Relaxed structures: In4PAsSb2

In In4PAsSb2, every In atom was replaced by Al or Ga. Each began in the structure of In4PAsSb2, and the atoms and the lattice relaxed within its symmetry.

In4PAsSb2 (I-4), relaxed in WC (GPAW):
{"group": "I-4", "cell": {"a": 6.249, "c": 12.412}, "sites": [["As", "2c", 0, 0.5, 0.25], ["In", "8g", 0.2221, 0.2441, 0.1228], ["P", "2a", 0, 0, 0], ["Sb", "2b", 0, 0, 0.5], ["Sb", "2d", 0, 0.5, 0.75]]}

Al4PAsSb2 (I-4), relaxed in LDA (VASP):
{"group": "I-4", "cell": {"a": 5.839, "c": 11.604}, "sites": [["Al", "8g", 0.2173, 0.2438, 0.1228], ["As", "2c", 0, 0.5, 0.25], ["P", "2a", 0, 0, 0], ["Sb", "2b", 0, 0, 0.5], ["Sb", "2d", 0, 0.5, 0.75]]}

Al4PAsSb2 (I-4), relaxed in WC (GPAW):
{"group": "I-4", "cell": {"a": 5.867, "c": 11.663}, "sites": [["Al", "8g", 0.2182, 0.2436, 0.1227], ["As", "2c", 0, 0.5, 0.25], ["P", "2a", 0, 0, 0], ["Sb", "2b", 0, 0, 0.5], ["Sb", "2d", 0, 0.5, 0.75]]}

Ga4PAsSb2 (I-4), relaxed in WC (GPAW):
{"group": "I-4", "cell": {"a": 5.853, "c": 11.638}, "sites": [["As", "2c", 0, 0.5, 0.25], ["Ga", "8g", 0.2207, 0.2436, 0.1228], ["P", "2a", 0, 0, 0], ["Sb", "2b", 0, 0, 0.5], ["Sb", "2d", 0, 0.5, 0.75]]}

Ga4PAsSb2 (I-4), held on the lattice of In4PAsSb2, relaxed in LDA (VASP):
{"group": "I-4", "cell": {"a": 6.205, "c": 12.33}, "sites": [["As", "2c", 0, 0.5, 0.25], ["Ga", "8g", 0.2208, 0.243, 0.1227], ["P", "2a", 0, 0, 0], ["Sb", "2b", 0, 0, 0.5], ["Sb", "2d", 0, 0.5, 0.75]]}

Ga4PAsSb2 (I-4), held on the lattice of In4PAsSb2, relaxed in WC (GPAW):
{"group": "I-4", "cell": {"a": 6.248, "c": 12.415}, "sites": [["As", "2c", 0, 0.5, 0.25], ["Ga", "8g", 0.2219, 0.2433, 0.1228], ["P", "2a", 0, 0, 0], ["Sb", "2b", 0, 0, 0.5], ["Sb", "2d", 0, 0.5, 0.75]]}
